Relaxed structures: HfZr2Ti3N6

The amount of S in HfZr2Ti3N6 was varied, by putting it in place of one N atom (next to 1 Hf, 3 Ti and 2 Zr) in cells of 48, 24 and 12 atoms. In each cell the atoms and the lattice relaxed.

HfZr2Ti3N6 (Cm), relaxed in PBEsol:
{"group": "Cm", "cell": {"a": 13.543, "b": 3.096, "c": 6.196, "beta": 103.34}, "sites": [["Hf", "2a", 0.3341, 0, 0.6758], ["N", "2a", 0.0028, 0.5, 0.7628], ["N", "2a", 0.167, 0, 0.0691], ["N", "2a", 0.1694, 0, 0.5951], ["N", "2a", 0.3328, 0.5, 0.412], ["N", "2a", 0.3335, 0.5, 0.9255], ["N", "2a", 0.4945, 0, 0.2347], ["Ti", "2a", 0.0015, 0, 0.0017], ["Ti", "2a", 0.1649, 0.5, 0.8393], ["Ti", "2a", 0.3336, 0, 0.1614], ["Zr", "2a", 0.0007, 0, 0.499], ["Zr", "2a", 0.1653, 0.5, 0.3236]]}

S substituting for N (next to 1 Hf, 3 Ti and 2 Zr) in HfZr2Ti3N6 (Cm), 4.17% S, relaxed in r2SCAN:
48
Lattice="5.4168 1.5741 6.1042 -6.8684 4.7194 0.007 -1.4539 -6.295 6.1123" pbc="T T T"
Ti -2.49 1.601 0.985
Hf -5.065 3.135 1.991
N -2.916 -0.007 2.494
N -2.927 3.143 2.486
Zr -0.747 -0.009 3.039
Zr -0.732 -3.141 3.055
Zr -0.747 3.06 3.184
N 1.438 0 3.575
N -5.423 1.569 3.58
Zr -3.273 1.58 4.125
Zr -3.261 4.712 4.127
Zr -3.245 -1.566 4.195
N -1.052 -4.73 4.656
N -1.012 -1.569 4.656
N -1.047 1.587 4.655
N -1.051 4.717 4.677
Ti -5.806 -0.002 5.139
Ti 1.061 1.556 5.134
Ti 1.076 -1.555 5.155
N -3.669 -3.16 5.69
N -3.652 0.011 5.687
N 3.236 1.574 5.682
N -3.653 3.145 5.686
Ti -1.415 -3.322 5.981
Ti -1.343 0.173 5.987
Ti -8.275 -1.581 6.125
Ti -1.518 3.144 6.112
N 0.736 -3.149 6.586
N -6.225 -1.574 6.58
N 0.753 0.005 6.587
N 0.721 3.144 6.584
Ti -4.233 -1.594 7.045
Ti 2.908 0.018 7.065
Ti -3.924 1.537 7.075
S -1.885 -1.57 7.487
N -1.825 -4.728 7.572
N -1.8 1.581 7.57
N -1.833 4.717 7.563
Hf 0.346 -4.7 8.108
Hf 0.517 -1.564 8.12
Hf 0.38 1.565 8.088
N 2.546 -1.568 8.613
N -4.382 -0.005 8.602
Zr -2.201 0.099 9.28
N -0.004 -3.14 9.692
N 0.008 -0.005 9.692
Zr 2.141 -3.16 10.257
Ti -0.385 -1.586 11.236

S substituting for N (next to 1 Hf, 3 Ti and 2 Zr) in HfZr2Ti3N6 (Cm), 4.17% S, relaxed in PBEsol:
48
Lattice="5.3805 1.5615 6.0602 -6.8201 4.6815 0.005 -1.4432 -6.2462 6.0677" pbc="T T T"
Ti -2.482 1.582 0.98
Hf -5.033 3.11 1.979
N -2.889 -0.006 2.472
N -2.9 3.118 2.465
Zr -0.737 -0.008 3.019
Zr -0.738 3.043 3.145
N 1.428 -0.001 3.563
N -5.386 1.556 3.57
Zr -3.246 1.566 4.092
Zr -3.236 4.677 4.092
Zr -3.219 -1.556 4.153
N -1.004 -1.558 4.631
N -7.861 -0.016 4.627
N -1.034 1.579 4.621
N -1.041 4.678 4.648
Ti 1.067 -1.549 5.107
Ti -5.762 -0.001 5.093
Ti 1.065 1.553 5.093
N 3.214 1.562 5.644
N -3.619 3.12 5.647
N -3.639 -3.136 5.652
N -3.625 0.007 5.65
Ti -1.383 -3.295 5.947
Ti -1.328 0.171 5.951
Ti -8.227 -1.57 6.08
Ti -1.488 3.12 6.066
N 0.735 -3.126 6.526
N -6.182 -1.565 6.518
N 0.75 0.007 6.525
N 0.719 3.119 6.525
Ti -4.204 -1.578 7.007
Ti 2.881 0.009 7.027
Ti -3.91 1.529 7.032
S -1.882 -1.558 7.413
N -1.822 -4.692 7.508
N -1.798 1.567 7.505
N -1.827 4.68 7.499
Hf 0.375 1.552 8.037
Hf 0.341 -4.668 8.052
Hf 0.497 -1.553 8.068
N 2.535 -1.557 8.545
N -4.343 -0.006 8.533
Zr 4.657 -1.556 9.089
Zr -2.179 0.085 9.204
N -0.005 -3.117 9.637
N 0.009 -0.004 9.637
Zr 2.132 -3.133 10.17
Ti -0.383 -1.575 11.147

S substituting for N (next to 1 Hf, 3 Ti and 2 Zr) in HfZr2Ti3N6 (Cm), 8.33% S, relaxed in r2SCAN:
24
Lattice="0.0013 6.3457 0.0026 1.4678 -0.0022 -6.1505 -6.9227 -1.5878 0.011" pbc="T T T"
N -3.252 1.581 -5.654
N -3.31 4.77 -5.668
Ti -1.033 1.575 -5.174
Ti -1.314 4.755 -5.212
S 1.035 4.763 -4.777
N 1.114 1.583 -4.677
Hf -3.623 0.011 -4.131
Hf -3.491 3.169 -4.1
N -1.486 -0.008 -3.628
N -1.437 3.174 -3.618
Zr 0.706 0.09 -2.978
Zr -6.21 1.507 -2.951
N -3.998 1.585 -2.537
N -3.987 4.758 -2.535
Zr -1.846 1.582 -1.988
Zr -1.81 4.76 -1.944
N -6.513 -0.002 -1.477
N -6.491 3.175 -1.449
Ti -4.376 -0.009 -0.969
Ti -4.373 3.17 -0.951
N -2.226 0.012 -0.432
N -2.235 3.156 -0.429
Ti -6.77 -1.421 -0.092
Ti 0.013 2.99 -0.124

S substituting for N (next to 1 Hf, 3 Ti and 2 Zr) in HfZr2Ti3N6 (Cm), 8.33% S, relaxed in PBEsol:
24
Lattice="0.0015 6.2943 0.0019 1.457 -0.0015 -6.1044 -6.8708 -1.5752 0.0114" pbc="T T T"
N -3.224 1.567 -5.622
N -3.283 4.731 -5.638
Ti -1.308 4.716 -5.155
Ti -1.041 1.566 -5.13
S 1.016 4.726 -4.759
N 1.094 1.572 -4.651
Hf -3.599 0.005 -4.094
Hf -3.48 3.141 -4.063
N -1.466 -0.008 -3.605
N -1.42 3.149 -3.594
Zr 0.706 0.08 -2.961
Zr -6.157 1.5 -2.943
N -3.969 1.572 -2.5
N -3.96 4.718 -2.499
Zr -1.827 1.569 -1.978
Zr -1.795 4.721 -1.935
N -6.462 -0.001 -1.469
N -6.441 3.147 -1.427
Ti -4.344 0.001 -0.968
Ti -4.348 3.142 -0.955
N -2.209 0.01 -0.421
N -2.213 3.131 -0.42
Ti -6.724 -1.41 -0.088
Ti -6.823 1.399 -0.104

S substituting for N (next to 1 Hf, 3 Ti and 2 Zr) in HfZr2Ti3N6 (Cm), 16.7% S, relaxed in r2SCAN:
12
Lattice="0 3.1765 0 -1.5531 0 6.2429 7.1537 -1.5882 -0.0533" pbc="T T T"
N 2.296 0 0.472
Ti 4.251 0 0.964
S 6.685 0 1.284
Hf 1.994 1.588 2.098
N 4.097 1.588 2.587
Zr 6.328 1.588 3.223
N 1.502 0 3.653
Zr 3.674 0 4.253
N -1.122 1.588 4.735
Ti 1.098 1.588 5.206
N 3.149 1.588 5.765
Ti -1.126 0 6.02

S substituting for N (next to 1 Hf, 3 Ti and 2 Zr) in HfZr2Ti3N6 (Cm), 16.7% S, relaxed in PBEsol:
12
Lattice="0 3.1418 0 -1.5669 0 6.1907 7.1213 -1.5709 -0.0768" pbc="T T T"
N 2.288 0 0.451
Ti 4.218 0 0.963
S 6.63 0 1.222
Hf 1.956 1.571 2.082
N 4.073 1.571 2.546
Zr 6.296 1.571 3.153
N 1.479 0 3.636
Zr 3.656 0 4.202
N -1.118 1.571 4.694
Ti 1.091 1.571 5.134
N 3.11 1.571 5.723
Ti -1.136 0 5.973
